Relaxed structures: HfTaSSe3

In HfTaSSe3, one S atom in 4 was replaced by F, Br or I. All runs used one cell of 24 atoms, in which the atoms and the lattice relaxed.

F substituting for S in HfTaSSe3 (P3m1), 1 in 4, relaxed in r2SCAN+D3(BJ):
{"group": "P3m1", "cell": {"a": 7.177, "c": 12.276}, "sites": [["F", "1a", 0, 0, 0.0733], ["Hf", "1c", "2/3", "1/3", 0.4964], ["Hf", "3d", 0.1667, 0.3334, 0.4991], ["S", "3d", 0.5034, 0.0068, 0.129], ["Se", "1a", 0, 0, 0.6315], ["Se", "1b", "1/3", "2/3", 0.3668], ["Se", "1b", "1/3", "2/3", 0.8637], ["Se", "3d", 0.3303, 0.1652, 0.8864], ["Se", "3d", 0.3317, 0.1659, 0.366], ["Se", "3d", 0.5009, 0.0018, 0.6306], ["Ta", "1c", "2/3", "1/3", 0.0049], ["Ta", "3d", 0.1911, 0.3822, 0.01]]}

F substituting for S in HfTaSSe3 (P3m1), 1 in 4, relaxed in rVV10:
{"group": "P3m1", "cell": {"a": 7.26, "c": 12.307}, "sites": [["F", "1a", 0, 0, 0.0751], ["Hf", "1c", "2/3", "1/3", 0.4956], ["Hf", "3d", 0.1667, 0.3335, 0.4991], ["S", "3d", 0.5033, 0.0067, 0.1311], ["Se", "1a", 0, 0, 0.634], ["Se", "1b", "1/3", "2/3", 0.3645], ["Se", "1b", "1/3", "2/3", 0.8616], ["Se", "3d", 0.3297, 0.1648, 0.8843], ["Se", "3d", 0.3313, 0.1656, 0.3634], ["Se", "3d", 0.5012, 0.0024, 0.6329], ["Ta", "1c", "2/3", "1/3", 0.0046], ["Ta", "3d", 0.1911, 0.3822, 0.0107]]}

Br substituting for S in HfTaSSe3 (P3m1), 1 in 4, relaxed in r2SCAN+D3(BJ):
{"group": "P3m1", "cell": {"a": 7.26, "c": 12.329}, "sites": [["Br", "1a", 0, 0, 0.1188], ["Hf", "1c", "2/3", "1/3", 0.4967], ["Hf", "3d", 0.1667, 0.3335, 0.4982], ["S", "3d", 0.504, 0.0079, 0.1243], ["Se", "1a", 0, 0, 0.6286], ["Se", "1b", "1/3", "2/3", 0.3676], ["Se", "1b", "1/3", "2/3", 0.8551], ["Se", "3d", 0.3286, 0.1643, 0.8868], ["Se", "3d", 0.3329, 0.1664, 0.3676], ["Se", "3d", 0.5007, 0.0014, 0.6281], ["Ta", "1c", "2/3", "1/3", 0.9968], ["Ta", "3d", 0.1978, 0.3957, 0.007]]}

Br substituting for S in HfTaSSe3 (P3m1), 1 in 4, relaxed in rVV10:
{"group": "P3m1", "cell": {"a": 7.349, "c": 12.354}, "sites": [["Br", "1a", 0, 0, 0.1215], ["Hf", "1c", "2/3", "1/3", 0.4963], ["Hf", "3d", 0.1668, 0.3335, 0.4982], ["S", "3d", 0.5039, 0.0078, 0.1263], ["Se", "1a", 0, 0, 0.6309], ["Se", "1b", "1/3", "2/3", 0.3653], ["Se", "1b", "1/3", "2/3", 0.8531], ["Se", "3d", 0.3278, 0.1639, 0.8844], ["Se", "3d", 0.3328, 0.1664, 0.3652], ["Se", "3d", 0.5009, 0.0017, 0.6304], ["Ta", "1c", "2/3", "1/3", 0.9959], ["Ta", "3d", 0.1978, 0.3955, 0.0078]]}

I substituting for S in HfTaSSe3 (P3m1), 1 in 4, relaxed in r2SCAN+D3(BJ):
{"group": "P3m1", "cell": {"a": 7.294, "c": 12.455}, "sites": [["Hf", "1c", "2/3", "1/3", 0.5], ["Hf", "3d", 0.1668, 0.3335, 0.5], ["I", "1a", 0, 0, 0.1288], ["S", "3d", 0.504, 0.008, 0.1194], ["Se", "1a", 0, 0, 0.6285], ["Se", "1b", "1/3", "2/3", 0.3708], ["Se", "1b", "1/3", "2/3", 0.852], ["Se", "3d", 0.3284, 0.1642, 0.8857], ["Se", "3d", 0.3342, 0.1671, 0.3718], ["Se", "3d", 0.5003, 0.0006, 0.6285], ["Ta", "1c", "2/3", "1/3", 0.9919], ["Ta", "3d", 0.1993, 0.3987, 0.0038]]}

I substituting for S in HfTaSSe3 (P3m1), 1 in 4, relaxed in rVV10:
{"group": "P3m1", "cell": {"a": 7.385, "c": 12.472}, "sites": [["Hf", "1c", "2/3", "1/3", 0.4999], ["Hf", "3d", 0.1668, 0.3336, 0.4999], ["I", "1a", 0, 0, 0.1313], ["S", "3d", 0.5039, 0.0078, 0.1215], ["Se", "1a", 0, 0, 0.6306], ["Se", "1b", "1/3", "2/3", 0.3683], ["Se", "1b", "1/3", "2/3", 0.8501], ["Se", "3d", 0.3276, 0.1638, 0.8833], ["Se", "3d", 0.3345, 0.1672, 0.3694], ["Se", "3d", 0.5004, 0.0008, 0.6308], ["Ta", "1c", "2/3", "1/3", 0.9911], ["Ta", "3d", 0.1992, 0.3984, 0.0047]]}
